Crystal record: BaSr3Cl4Br4 (I4mm)

BaSr3Cl4Br4 was modelled from SrClBr (P4/nmm) by replacing 25% of the Sr by Ba in an ordered pattern.

How was it computed?
Structure relaxed by r2SCAN in our DFT code. Also run on that structure: the hybrid HSE06 (our DFT code). Relaxed separately: PBEsol (our DFT code).

Computing times, on virtual CPUs of a shared AMD EPYC server
Method | k-points | One run
r2SCAN (our DFT code) | 4×4×4 | 72 s on 1 CPU
PBEsol (our DFT code) | 4×4×4 | 43 s on 1 CPU
TPSS (VASP) | 4×4×4 | not given
HSE06 (our DFT code) | 2×2×2 | 47 s on 1 CPU
One run is the wall time to compute the 12-atom cell from scratch, at fixed geometry with those k-points, plus any analysis of its bands, orbitals and charges, which differs between methods.

The formation energy's elemental references include the Br2 molecule.

Where are the atoms?
data_BaSr3Cl4Br4
_symmetry_space_group_name_H-M 'I4mm'
_symmetry_Int_Tables_number 107
_cell_length_a 7.295
_cell_length_b 7.295
_cell_length_c 14.55
_cell_angle_alpha 90
_cell_angle_beta 90
_cell_angle_gamma 90
loop_
_atom_site_label
_atom_site_fract_x
_atom_site_fract_y
_atom_site_fract_z
Cl1 0.2562 0.2562 0.0023
Br1 0.2457 0.2457 0.2475
Ba1 0 0 0.8822
Sr1 0 0 0.382
Sr2 0 0.5 0.1183

What does the calculation predict?
Property | r2SCAN | HSE06 | PBEsol
Band gap (eV) | 4.86 | 5.42 | 4.22
Formation energy (eV/atom) | −2.709 | n/a | −2.445
Volume per atom (Å³) | 32.27 | n/a | 30.95
Mean static permittivity | 7.8 | n/a | 8.3
Bulk modulus (GPa) | n/a | n/a | 33
Harmonic-mean electron mass (m_e) | n/a | n/a | 0.391

In r2SCAN the gap is nearly direct in this ordered cell; the valence edge is mainly Br p; the conduction edge is mainly Sr s and Sr d.

What is known of its stability?
At 0 K, r2SCAN finds no imaginary vibration at the zone centre. Its r2SCAN energy of mixing from SrClBr and BaClBr in the P4/nmm structure is +5 meV/atom.